Relaxed structures: Cd2CrO4

In Cd2CrO4, every Cd atom was replaced by Mg or Hg. Each began in the structure of Cd2CrO4, and the atoms and the lattice relaxed within its symmetry.

Mg2CrO4 (I4/mmm), held on the lattice of Cd2CrO4, spin-polarized, relaxed in PBE (Quantum ESPRESSO):
{"group": "I4/mmm", "cell": {"a": 3.674, "c": 12.342}, "sites": [["Cr", "2a", 0, 0, 0], ["Mg", "4e", 0, 0, 0.3378], ["O", "4c", 0, 0.5, 0], ["O", "4e", 0, 0, 0.1706]]}
